Relaxed structures: W3MoO12

In W3MoO12, every Mo atom was replaced by Cr or Re. Each began in the structure of W3MoO12, and the atoms and the lattice relaxed within its symmetry.

W3MoO12 (P4/mmm), unstable to distortion according to a learned potential, relaxed in LAK (VASP):
{"group": "P4/mmm", "cell": {"a": 7.638, "c": 3.819}, "sites": [["Mo", "1a", 0, 0, 0], ["O", "1b", 0, 0, 0.5], ["O", "1d", 0.5, 0.5, 0.5], ["O", "2e", 0, 0.5, 0.5], ["O", "4l", 0, 0.2497, 0], ["O", "4n", 0.25, 0.5, 0], ["W", "1c", 0.5, 0.5, 0], ["W", "2f", 0, 0.5, 0]]}

W3MoO12 (P4/mmm), unstable to distortion according to a learned potential, relaxed in PBE (SIESTA):
{"group": "P4/mmm", "cell": {"a": 7.667, "c": 3.833}, "sites": [["Mo", "1a", 0, 0, 0], ["O", "1b", 0, 0, 0.5], ["O", "1d", 0.5, 0.5, 0.5], ["O", "2e", 0, 0.5, 0.5], ["O", "4l", 0, 0.2498, 0], ["O", "4n", 0.25, 0.5, 0], ["W", "1c", 0.5, 0.5, 0], ["W", "2f", 0, 0.5, 0]]}

W3CrO12 (P4/mmm), unstable to distortion according to a learned potential, relaxed in LAK (VASP):
{"group": "P4/mmm", "cell": {"a": 7.547, "c": 3.789}, "sites": [["Cr", "1a", 0, 0, 0], ["O", "1b", 0, 0, 0.5], ["O", "1d", 0.5, 0.5, 0.5], ["O", "2e", 0, 0.5, 0.5], ["O", "4l", 0, 0.2437, 0], ["O", "4n", 0.2498, 0.5, 0], ["W", "1c", 0.5, 0.5, 0], ["W", "2f", 0, 0.5, 0]]}

W3CrO12 (P4/mmm), unstable to distortion according to a learned potential, relaxed in PBE (SIESTA):
{"group": "P4/mmm", "cell": {"a": 7.574, "c": 3.802}, "sites": [["Cr", "1a", 0, 0, 0], ["O", "1b", 0, 0, 0.5], ["O", "1d", 0.5, 0.5, 0.5], ["O", "2e", 0, 0.5, 0.5], ["O", "4l", 0, 0.2435, 0], ["O", "4n", 0.2499, 0.5, 0], ["W", "1c", 0.5, 0.5, 0], ["W", "2f", 0, 0.5, 0]]}

W3ReO12 (P4/mmm), relaxed in LAK (VASP):
{"group": "P4/mmm", "cell": {"a": 7.625, "c": 3.811}, "sites": [["O", "1b", 0, 0, 0.5], ["O", "1d", 0.5, 0.5, 0.5], ["O", "2e", 0, 0.5, 0.5], ["O", "4l", 0, 0.2475, 0], ["O", "4n", 0.2496, 0.5, 0], ["Re", "1a", 0, 0, 0], ["W", "1c", 0.5, 0.5, 0], ["W", "2f", 0, 0.5, 0]]}

W3ReO12 (P4/mmm), relaxed in PBE (SIESTA):
{"group": "P4/mmm", "cell": {"a": 7.645, "c": 3.821}, "sites": [["O", "1b", 0, 0, 0.5], ["O", "1d", 0.5, 0.5, 0.5], ["O", "2e", 0, 0.5, 0.5], ["O", "4l", 0, 0.2463, 0], ["O", "4n", 0.2493, 0.5, 0], ["Re", "1a", 0, 0, 0], ["W", "1c", 0.5, 0.5, 0], ["W", "2f", 0, 0.5, 0]]}

W3CrO12 (P4/mmm), held on the lattice of W3MoO12, relaxed in PBEsol (VASP) (doubtful):
{"group": "P4/mmm", "cell": {"a": 7.608, "c": 3.804}, "sites": [["Cr", "1a", 0, 0, 0], ["O", "1b", 0, 0, 0.5], ["O", "1d", 0.5, 0.5, 0.5], ["O", "2e", 0, 0.5, 0.5], ["O", "4l", 0, 0.244, 0], ["O", "4n", 0.2499, 0.5, 0], ["W", "1c", 0.5, 0.5, 0], ["W", "2f", 0, 0.5, 0]]}

W3CrO12 (P4/mmm), held on the lattice of W3MoO12, relaxed in LAK (VASP) (doubtful):
{"group": "P4/mmm", "cell": {"a": 7.638, "c": 3.819}, "sites": [["Cr", "1a", 0, 0, 0], ["O", "1b", 0, 0, 0.5], ["O", "1d", 0.5, 0.5, 0.5], ["O", "2e", 0, 0.5, 0.5], ["O", "4l", 0, 0.2443, 0], ["O", "4n", 0.2499, 0.5, 0], ["W", "1c", 0.5, 0.5, 0], ["W", "2f", 0, 0.5, 0]]}

W3CrO12 (P4/mmm), held on the lattice of W3MoO12, relaxed in PBE (SIESTA) (doubtful):
{"group": "P4/mmm", "cell": {"a": 7.667, "c": 3.833}, "sites": [["Cr", "1a", 0, 0, 0], ["O", "1b", 0, 0, 0.5], ["O", "1d", 0.5, 0.5, 0.5], ["O", "2e", 0, 0.5, 0.5], ["O", "4l", 0, 0.2442, 0], ["O", "4n", 0.2499, 0.5, 0], ["W", "1c", 0.5, 0.5, 0], ["W", "2f", 0, 0.5, 0]]}
